Relaxed structures: Ag2CdSn

Films of Ag2CdSn with (010) faces were cut to different thicknesses. Each has the bulk's composition, and bare surfaces. Indices refer to the conventional cell of the ordered crystal (P21/m). The in-plane lattice was held at the bulk's, and all atoms relaxed.

The (010) surface of Ag2CdSn (P21/m), 4.8 Å film, relaxed in PBE (VASP):
8
Lattice="6.0525 0.0358 0 -0.091 5.6282 0 0 0 15.4077" pbc="T T F"
Cd 3.053 0.955 6.339
Sn 1.273 3.67 6.43
Ag 6.011 0.937 6.523
Ag 4.363 3.9 6.514
Ag 1.599 1.764 8.894
Ag -0.05 4.727 8.885
Sn 4.688 1.994 8.978
Cd 2.909 4.709 9.069

The (010) surface of Ag2CdSn (P21/m), 7.2 Å film, relaxed in PBE (VASP):
12
Lattice="6.0525 0.0358 0 -0.091 5.6282 0 0 0 17.8154" pbc="T T F"
Cd 3.113 0.994 6.256
Sn 1.291 3.627 6.283
Ag 4.354 3.922 6.546
Ag 0.055 0.808 6.579
Ag 1.572 1.921 8.908
Sn 4.649 1.991 8.908
Ag -0.054 4.617 8.908
Cd 2.809 4.772 8.908
Ag 0.055 0.808 11.236
Ag 4.354 3.922 11.269
Sn 1.291 3.627 11.532
Cd 3.113 0.994 11.56

The (010) surface of Ag2CdSn (P21/m), 9.6 Å film, relaxed in PBE (VASP):
16
Lattice="6.0525 0.0358 0 -0.091 5.6282 0 0 0 20.2231" pbc="T T F"
Cd 3.208 1.025 6.119
Sn 1.35 3.614 6.393
Ag 4.425 4.008 6.447
Ag 0.165 0.792 6.52
Sn 4.673 2.018 8.769
Ag 1.586 1.844 8.93
Ag -0.076 4.714 8.941
Cd 2.875 4.756 8.865
Ag -0.015 0.914 11.282
Ag 4.375 3.82 11.293
Cd 3.087 0.908 11.358
Sn 1.288 3.646 11.455
Ag 5.796 4.872 13.703
Ag 1.536 1.656 13.776
Sn 4.612 2.05 13.831
Cd 2.754 4.639 14.104
